Relaxed structures: NaMnBi

One point defect at a time was put into NaMnBi: Bi vacancy; Mn interstitial; H interstitial. The perfect cell has 24 atoms. Its lattice was held, and the atoms relaxed.

NaMnBi (P4/nmm), spin-polarized, relaxed in PBEsol:
{"group": "P4/nmm", "origin": 2, "cell": {"a": 4.405, "c": 7.566}, "sites": [["Bi", "2c", 0.25, 0.25, 0.7766], ["Mn", "2a", 0.25, 0.75, 0], ["Na", "2c", 0.25, 0.25, 0.341]]}

A neutral Bi vacancy in NaMnBi (P4/nmm), 24-atom cell, spin-polarized, relaxed in PBEsol:
23
Lattice="-4.4048 4.4048 0 -4.4048 -4.4048 0 4.4048 0 15.1311" pbc="T T T"
Mn -2.202 -2.216 0.046
Mn -8.795 0 0.045
Mn -4.419 0 0.045
Mn -2.202 2.216 0.046
Bi -4.405 -2.202 1.749
Bi -4.405 2.202 1.749
Na -6.607 0 2.629
Na -2.202 0 2.702
Na -4.405 -2.202 5.064
Na -4.405 2.202 5.064
Bi -2.202 0 6.08
Mn -4.914 0 7.417
Mn 0.509 0 7.417
Mn -2.202 -2.481 7.47
Mn -2.202 2.481 7.47
Bi 0 -2.202 9.154
Bi 0 2.202 9.154
Na -2.202 0 9.931
Na 2.202 0 10.217
Na 0 -2.202 12.514
Na 0 2.202 12.514
Bi -2.202 0 13.457
Bi 2.202 0 13.501

A neutral Mn interstitial in NaMnBi (P4/nmm), 24-atom cell, spin-polarized, relaxed in PBEsol:
25
Lattice="-4.4048 4.4048 0 -4.4048 -4.4048 0 4.4048 0 15.1311" pbc="T T T"
Mn -4.206 0.001 0.035
Mn -1.772 -0.002 0.946
Bi -4.488 -2.268 1.683
Bi -4.489 2.267 1.685
Na -6.65 -0.002 2.545
Na -3.06 0.001 3.352
Na -4.531 -2.344 5.128
Na -4.532 2.347 5.124
Bi -6.616 0.001 5.843
Bi -2.275 0 6.213
Mn -2.247 -2.326 7.685
Mn -4.571 0.002 7.698
Mn 0.078 0 7.677
Mn -2.248 2.327 7.684
Bi -0.042 -2.196 9.356
Bi -0.041 2.198 9.354
Na -2.227 0.002 10.131
Na 2.168 0 10.204
Na 0.182 2.241 12.548
Na 0.181 -2.243 12.55
Bi -1.89 -0.001 13.355
Bi 2.385 -0.002 13.368
Mn -4.019 -0.002 14.973
Mn 2.128 -2.233 15.075
Mn 2.125 2.23 15.075

A neutral H interstitial in NaMnBi (P4/nmm), 24-atom cell, spin-polarized, relaxed in PBEsol:
25
Lattice="-4.4048 4.4048 0 -4.4048 -4.4048 0 4.4048 0 15.1311" pbc="T T T"
Bi -4.339 -2.136 1.616
Bi -4.341 2.266 1.673
Na -6.545 0.062 2.54
Na -2.131 0.072 2.524
Na -4.279 -2.082 4.783
Na -4.329 2.278 5.011
Bi -2.022 0.18 5.827
Bi -6.518 0.082 5.856
H -3.756 -1.569 6.805
Mn -2.293 -2.094 7.493
Mn -4.298 -0.081 7.499
Mn 0.101 0.117 7.566
Mn -2.088 2.297 7.573
Bi 0.002 -2.19 9.103
Bi 0.034 2.233 9.393
Na -2.171 0.036 10.108
Na 2.242 0.039 10.117
Na 0.053 -2.146 12.476
Na 0.061 2.262 12.578
Bi -2.143 0.062 13.402
Bi 2.261 0.059 13.406
Mn -2.154 -2.14 15.09
Mn -4.343 0.049 15.091
Mn 0.058 0.081 15.09
Mn -2.122 2.262 15.091
